Relaxed structures: SiC7

Biaxial strain was applied to SiC7 in the (001) plane. Positive strain is tensile. The atoms and the rest of the lattice relaxed, so that the only stress is the imposed one.

SiC7 (P-43m), -1% biaxial strain in the (001) plane, relaxed in PBE (VASP):
{"group": "P-42m", "cell": {"a": 3.773, "c": 3.827}, "sites": [["C", "1b", 0.5, 0.5, 0.5], ["C", "2e", 0, 0.5, 0], ["C", "4n", 0.267, 0.267, 0.768], ["Si", "1c", 0, 0, 0.5]]}

SiC7 (P-43m), +1% biaxial strain in the (001) plane, relaxed in PBE (VASP):
{"group": "P-42m", "cell": {"a": 3.849, "c": 3.796}, "sites": [["C", "1b", 0.5, 0.5, 0.5], ["C", "2e", 0, 0.5, 0], ["C", "4n", 0.2673, 0.2673, 0.7662], ["Si", "1c", 0, 0, 0.5]]}

SiC7 (P-43m), +2% biaxial strain in the (001) plane, relaxed in PBE (VASP):
{"group": "P-42m", "cell": {"a": 3.888, "c": 3.78}, "sites": [["C", "1b", 0.5, 0.5, 0.5], ["C", "2e", 0, 0.5, 0], ["C", "4n", 0.2674, 0.2674, 0.7653], ["Si", "1c", 0, 0, 0.5]]}

SiC7 (P-43m), +2% biaxial strain in the (001) plane, other dimensions held, relaxed in PBE (VASP):
{"group": "P-42m", "cell": {"a": 3.888, "c": 3.811}, "sites": [["C", "1b", 0.5, 0.5, 0.5], ["C", "2e", 0, 0.5, 0], ["C", "4n", 0.2671, 0.2671, 0.7656], ["Si", "1c", 0, 0, 0.5]]}
